Relaxed structures: Cd2Hg2S3Se

In Cd2Hg2S3Se, a fraction x of the Cd atoms was replaced by Zn. Every composition used one cell of 8 atoms with 2 of these sites, and the atoms and the lattice relaxed.

Cd2Hg2S3Se (Pm), relaxed in PBEsol (Quantum ESPRESSO):
{"group": "Pm", "cell": {"a": 5.925, "b": 4.186, "c": 8.373, "beta": 90.02}, "sites": [["Cd", "1a", 0.007, 0, 0.9918], ["Cd", "1b", 0.5067, 0.5, 0.7503], ["Hg", "1a", 0.0059, 0, 0.5093], ["Hg", "1b", 0.4803, 0.5, 0.2484], ["S", "1a", 0.7468, 0, 0.7524], ["S", "1b", 0.2478, 0.5, 0.9924], ["S", "1b", 0.2525, 0.5, 0.5061], ["Se", "1a", 0.753, 0, 0.2493]]}

Cd2Hg2S3Se (Pm), relaxed in mBEEF (VASP):
{"group": "Pm", "cell": {"a": 5.988, "b": 4.238, "c": 8.457, "beta": 90.01}, "sites": [["Cd", "1a", 0.0074, 0, 0.0078], ["Cd", "1b", 0.5061, 0.5, 0.25], ["Hg", "1a", 0.0043, 0, 0.4935], ["Hg", "1b", 0.4845, 0.5, 0.7502], ["S", "1a", 0.748, 0, 0.2482], ["S", "1b", 0.2487, 0.5, 0.0057], ["S", "1b", 0.2505, 0.5, 0.4945], ["Se", "1a", 0.7505, 0, 0.7501]]}

ZnCdHg2S3Se (Pm), relaxed in r2SCAN (VASP):
{"group": "Pm", "cell": {"a": 5.875, "b": 4.101, "c": 8.284, "beta": 90.05}, "sites": [["Cd", "1b", 0.5065, 0.5, 0.7615], ["Hg", "1a", 0.0015, 0, 0.5086], ["Hg", "1b", 0.4779, 0.5, 0.2377], ["S", "1a", 0.7624, 0, 0.7683], ["S", "1b", 0.2143, 0.5, 0.9912], ["S", "1b", 0.2651, 0.5, 0.5067], ["Se", "1a", 0.7672, 0, 0.2349], ["Zn", "1a", 0.0051, 0, 0.9912]]}

ZnCdHg2S3Se (Pm), relaxed in mBEEF (VASP):
{"group": "Pm", "cell": {"a": 5.868, "b": 4.136, "c": 8.318, "beta": 90.06}, "sites": [["Cd", "1b", 0.5059, 0.5, 0.2397], ["Hg", "1a", 0.0053, 0, 0.4933], ["Hg", "1b", 0.4824, 0.5, 0.7621], ["S", "1a", 0.7621, 0, 0.234], ["S", "1b", 0.2161, 0.5, 0.0064], ["S", "1b", 0.2628, 0.5, 0.4947], ["Se", "1a", 0.7637, 0, 0.7619], ["Zn", "1a", 0.0017, 0, 0.008]]}

ZnCdHg2S3Se (Pm), relaxed in HSE06 (VASP):
{"group": "Pm", "cell": {"a": 5.868, "b": 4.124, "c": 8.277, "beta": 90.09}, "sites": [["Cd", "1b", 0.5065, 0.5, 0.7604], ["Hg", "1a", 0.0026, 0, 0.5081], ["Hg", "1b", 0.4802, 0.5, 0.2394], ["S", "1a", 0.7614, 0, 0.7663], ["S", "1b", 0.2174, 0.5, 0.9923], ["S", "1b", 0.2618, 0.5, 0.5061], ["Se", "1a", 0.7644, 0, 0.2359], ["Zn", "1a", 0.0057, 0, 0.9916]]}

Zn2Hg2S3Se (Pm), relaxed in PBEsol (Quantum ESPRESSO):
{"group": "Pm", "cell": {"a": 5.671, "b": 3.973, "c": 8.076, "beta": 90.1}, "sites": [["Hg", "1a", 0, 0, 0.5235], ["Hg", "1b", 0.475, 0.5, 0.2361], ["S", "1a", 0.7268, 0, 0.7701], ["S", "1b", 0.2289, 0.5, 0.9745], ["S", "1b", 0.2794, 0.5, 0.5182], ["Se", "1a", 0.7801, 0, 0.2373], ["Zn", "1a", 0.0058, 0, 0.9822], ["Zn", "1b", 0.504, 0.5, 0.7581]]}

Zn2Hg2S3Se (Pm), relaxed in r2SCAN (VASP):
{"group": "Pm", "cell": {"a": 5.7, "b": 4.003, "c": 8.162, "beta": 90.13}, "sites": [["Hg", "1a", 0.9986, 0, 0.5226], ["Hg", "1b", 0.4741, 0.5, 0.2365], ["S", "1a", 0.727, 0, 0.7706], ["S", "1b", 0.2288, 0.5, 0.974], ["S", "1b", 0.2809, 0.5, 0.5193], ["Se", "1a", 0.781, 0, 0.2363], ["Zn", "1a", 0.0056, 0, 0.982], ["Zn", "1b", 0.5041, 0.5, 0.7587]]}

Zn2Hg2S3Se (Pm), relaxed in HSE06 (VASP):
{"group": "Pm", "cell": {"a": 5.737, "b": 4.023, "c": 8.15, "beta": 90.13}, "sites": [["Hg", "1a", 0, 0, 0.5201], ["Hg", "1b", 0.477, 0.5, 0.239], ["S", "1a", 0.7293, 0, 0.7679], ["S", "1b", 0.2309, 0.5, 0.977], ["S", "1b", 0.276, 0.5, 0.5184], ["Se", "1a", 0.7767, 0, 0.2368], ["Zn", "1a", 0.0061, 0, 0.9824], ["Zn", "1b", 0.504, 0.5, 0.7582]]}
